Magnetic moments of TbCoCd4 (P-62m)

The starting structure is that of Mg4LaCu (P-62m), with La replaced by Tb, Cu replaced by Co, and Mg replaced by Cd.

Method
VASP relaxed the atoms and the lattice in PBE, with PBE PAW potentials (Co, Cd, Tb_3), a 520 eV cutoff, Gaussian smearing of 0.1 eV and 3×3×6 k-points along the computed cell's own vectors. The spins are collinear and spin–orbit coupling is left out, so no moment has an orbital part. An atom's moment is the part within a sphere round it, so the atoms' moments needn't add up to the cell's. In a test, such moments on V to Ni lay typically 0.2 to 0.4 μB from measured ordered moments. In a test, a search of spin orders like the one below ended with antiparallel spins for three in four known antiferromagnets, and with parallel ones for seven in eight ferromagnets.

Computing times, on virtual CPUs of a shared Intel Xeon server
Method | k-points | Work | Runs | Total CPU time
PBE (VASP) | 3×3×6 | 1 cell of 18 atoms, relaxed | 3 | 2 h
A total includes any relaxation, mostly from another method's geometry, and further runs for band edges, spin states, other properties or references, whose cells and meshes can differ.

The 4f electrons of Tb are frozen in the core, as in Tb³⁺, so no computed moment includes theirs. By Hund's rules the free ion has 9 μB, from spin and orbit together, and a crystal's field can lower that. The PBE formation energy is against the pure elements, each relaxed by the same method, and has no fitted corrections. In a test on known compounds, such values lay typically 0.05 eV per atom from measured enthalpies, and over 0.18 in one case of ten. It doesn't show whether the crystal is stable against other compounds.

Structure
The crystal is hexagonal, P-62m (No. 189), with a = 10.008 Å, c = 4.371 Å. These and the sites are of the conventional cell, and the computed one has 18 atoms.

Element | Site | Position | Spin moment in PBE, without the 4f electrons of Tb (μB)
Co | 1a | 0, 0, 0 | 0.88
Co | 2c | 1/3, 2/3, 0 | 0.94
Cd | 6k | 0.2977, 0.4812, 1/2 | 0.00
Cd | 3g | 0, 0.1719, 1/2 | 0.00
Cd | 3f | 0, 0.7369, 0 | 0.00
Tb | 3f | 0, 0.4082, 0 | −0.03

Results
Property | Method and value
Net spin moment of the 18-atom cell, without the 4f electrons of Tb | PBE gives 2.66 μB
Formation energy | PBE gives −0.082 eV/atom
Volume | PBE gives 21.07 Å³ per atom

In PBE the state given has parallel spins, and no gap or one of under 0.1 eV. Its spins started with sizes of 2.5 μB on Co. The crystal was first relaxed from a start with parallel spins, and one other pattern of signs was then tried at that geometry. The first state is the one given. The other had antiparallel spins that don't cancel, with a net moment of 0.92 μB for this cell, and lay 2 meV per atom of Co above it. So small a difference leaves the true order open. The relaxation kept the symmetry of the atoms and their starting spins. Any distortions of under 0.02 Å were then averaged out.